Relaxed structures: PtCu5Al2

Hydrostatic pressure was applied to PtCu5Al2. The atoms and the lattice relaxed at each pressure.

PtCu5Al2 (R-3m), at 2 GPa, relaxed in r2SCAN (VASP):
{"group": "R-3m", "cell": {"a": 4.125, "c": 20.246}, "sites": [["Al", "6c", 0, 0, 0.246], ["Cu", "3a", 0, 0, 0], ["Cu", "6c", 0, 0, 0.1189], ["Cu", "6c", 0, 0, 0.3698], ["Pt", "3b", 0, 0, 0.5]]}

PtCu5Al2 (R-3m), at 2 GPa, relaxed in PBE (VASP):
{"group": "R-3m", "cell": {"a": 4.171, "c": 20.467}, "sites": [["Al", "6c", 0, 0, 0.2459], ["Cu", "3a", 0, 0, 0], ["Cu", "6c", 0, 0, 0.1191], ["Cu", "6c", 0, 0, 0.3699], ["Pt", "3b", 0, 0, 0.5]]}

PtCu5Al2 (R-3m), at 4 GPa, relaxed in r2SCAN (VASP):
{"group": "R-3m", "cell": {"a": 4.11, "c": 20.174}, "sites": [["Al", "6c", 0, 0, 0.2461], ["Cu", "3a", 0, 0, 0], ["Cu", "6c", 0, 0, 0.1188], ["Cu", "6c", 0, 0, 0.3698], ["Pt", "3b", 0, 0, 0.5]]}

PtCu5Al2 (R-3m), at 4 GPa, relaxed in PBE (VASP):
{"group": "R-3m", "cell": {"a": 4.154, "c": 20.384}, "sites": [["Al", "6c", 0, 0, 0.246], ["Cu", "3a", 0, 0, 0], ["Cu", "6c", 0, 0, 0.1191], ["Cu", "6c", 0, 0, 0.3699], ["Pt", "3b", 0, 0, 0.5]]}

PtCu5Al2 (R-3m), at 6 GPa, relaxed in r2SCAN (VASP):
{"group": "R-3m", "cell": {"a": 4.095, "c": 20.108}, "sites": [["Al", "6c", 0, 0, 0.2462], ["Cu", "3a", 0, 0, 0], ["Cu", "6c", 0, 0, 0.1187], ["Cu", "6c", 0, 0, 0.3698], ["Pt", "3b", 0, 0, 0.5]]}

PtCu5Al2 (R-3m), at 6 GPa, relaxed in PBE (VASP):
{"group": "R-3m", "cell": {"a": 4.137, "c": 20.306}, "sites": [["Al", "6c", 0, 0, 0.246], ["Cu", "3a", 0, 0, 0], ["Cu", "6c", 0, 0, 0.119], ["Cu", "6c", 0, 0, 0.3699], ["Pt", "3b", 0, 0, 0.5]]}
